Orthorhombic Pd2InSb from first principles

The starting structure is that of PtSi (Pnma), with Si replaced by equal parts of In and Sb and Pt replaced by Pd in one ordered arrangement.

Method
PBEsol: plane-wave DFT (VASP), gave the structure
PET-OMat-S: machine-learned potential, relaxed for itself

Computing times, on virtual CPUs of a shared server
Method | k-points | One run
PBEsol (VASP) | 10×7×6 | 3.3 min on 1 CPU
r2SCAN (VASP) | 10×7×6 | 4.8 min on 2 CPUs
PET-OMat-S | n/a | under 1 s on 1 CPU
One run is the wall time to compute the 8-atom cell from scratch, at fixed geometry with those k-points, plus any analysis of its bands, orbitals and charges, which differs between methods.

The density of states is a broadened average over interpolated bands, and can be 20% or more from the value at the Fermi level itself.

Structure
The crystal is orthorhombic (Pmn21). Its primitive cell in JSON:
{"lattice_angstrom": [[3.9381, 0.0, 0.0], [0.0, 6.0975, 0.0], [0.0, 0.0, 6.3275]], "species": ["Pd", "Pd", "Pd", "Pd", "In", "In", "Sb", "Sb"], "fractional": [[0.5, 0.229, 0.3122], [0.0, 0.2545, 0.6816], [0.5, 0.7455, 0.1816], [0.0, 0.771, 0.8122], [0.0, 0.4439, 0.0987], [0.5, 0.5561, 0.5987], [0.5, 0.0707, 0.9075], [0.0, 0.9293, 0.4075]]}

Properties
Formation energy (eV/atom): PBEsol gives −0.494, PET-OMat-S gives −0.457
Volume per atom (Å³): PBEsol gives 18.99, PET-OMat-S gives 20.01
Bulk modulus (GPa): PET-OMat-S gives 91
Density of states at E_F (states/eV per atom): PBEsol gives 0.27

It has no band gap in PBEsol.

Stability
At 0 K, PET-OMat-S finds no imaginary vibration in a supercell of 64 atoms.